Relaxed structures: SiO2

Biaxial strain was applied to SiO2 in the (100) plane. Positive strain is tensile. The atoms and the rest of the lattice relaxed, so that the only stress is the imposed one.

SiO2 (Pccn), -0.8% biaxial strain in the (100) plane, relaxed in PBEsol (Quantum ESPRESSO):
{"group": "Pccn", "cell": {"a": 4.766, "b": 8.028, "c": 8.568}, "sites": [["O", "4a", 0, 0, 0], ["O", "4c", 0.25, 0.25, 0.1405], ["O", "8e", 0.0977, 0.5583, 0.2027], ["Si", "8e", 0.1389, 0.0622, 0.1605]]}

SiO2 (Pccn), +0.8% biaxial strain in the (100) plane, relaxed in PBEsol (Quantum ESPRESSO):
{"group": "Pccn", "cell": {"a": 4.694, "b": 8.158, "c": 8.706}, "sites": [["O", "4a", 0, 0, 0], ["O", "4c", 0.25, 0.25, 0.1398], ["O", "8e", 0.0981, 0.5568, 0.2044], ["Si", "8e", 0.1385, 0.0636, 0.1589]]}

SiO2 (Pccn), +1.6% biaxial strain in the (100) plane, relaxed in PBEsol (Quantum ESPRESSO):
{"group": "Pccn", "cell": {"a": 4.659, "b": 8.223, "c": 8.775}, "sites": [["O", "4a", 0, 0, 0], ["O", "4c", 0.25, 0.25, 0.1396], ["O", "8e", 0.0986, 0.5561, 0.2052], ["Si", "8e", 0.1381, 0.0642, 0.1582]]}

SiO2 (Pccn), +1.6% biaxial strain in the (100) plane, other dimensions held, relaxed in PBEsol (Quantum ESPRESSO):
{"group": "Pccn", "cell": {"a": 4.729, "b": 8.223, "c": 8.775}, "sites": [["O", "4a", 0, 0, 0], ["O", "4c", 0.25, 0.25, 0.1416], ["O", "8e", 0.1028, 0.5552, 0.207], ["Si", "8e", 0.1362, 0.0641, 0.1589]]}
